Relaxed structures: ZnTe

The outermost plane of Te on both faces of a (10-10) film of ZnTe was replaced by O, S or Se. The film has 8 atoms in its cell. They relaxed, at the in-plane lattice that an earlier step gave it.

A (10-10) film of ZnTe, about 7 Å thick, relaxed in PBEsol (GPAW):
8
Lattice="4.2782 0 0 0 7.0439 0 0 0 17.9426" pbc="T T F"
Te 2.139 4.379 6.276
Zn 2.139 6.738 7.155
Zn 0 3.724 7.625
Te 0 1.008 7.777
Te 0 4.529 10.166
Zn 0 0.202 10.317
Zn 2.139 3.216 10.788
Te 2.139 0.857 11.666

A (10-10) film of ZnTe, about 7 Å thick, with O for the outermost Te, relaxed in PBEsol (GPAW):
8
Lattice="4.2782 0 0 0 7.0439 0 0 0 18.4572" pbc="T T F"
Te 0 0.86 7.657
Zn 2.139 6.381 7.828
O 2.139 4.513 7.916
Zn 0 4.095 8.214
Zn 0 0.573 10.244
O 2.139 0.991 10.541
Zn 2.139 2.859 10.629
Te 0 4.382 10.8

A (10-10) film of ZnTe, about 7 Å thick, with S for the outermost Te, relaxed in PBEsol (GPAW):
8
Lattice="4.2782 0 0 0 7.0439 0 0 0 18.4572" pbc="T T F"
S 2.139 4.427 7.133
Zn 2.139 6.617 7.516
Te 0 1.004 7.848
Zn 0 3.8 8.026
Zn 0 0.279 10.431
Te 0 4.526 10.609
Zn 2.139 3.095 10.941
S 2.139 0.905 11.324

A (10-10) film of ZnTe, about 7 Å thick, with Se for the outermost Te, relaxed in PBEsol (GPAW):
8
Lattice="4.2782 0 0 0 7.0439 0 0 0 18.4572" pbc="T T F"
Se 2.139 4.4 6.872
Zn 2.139 6.664 7.468
Te 0 1.008 7.92
Zn 0 3.777 7.972
Zn 0 0.255 10.486
Te 0 4.53 10.537
Zn 2.139 3.142 10.99
Se 2.139 0.878 11.585
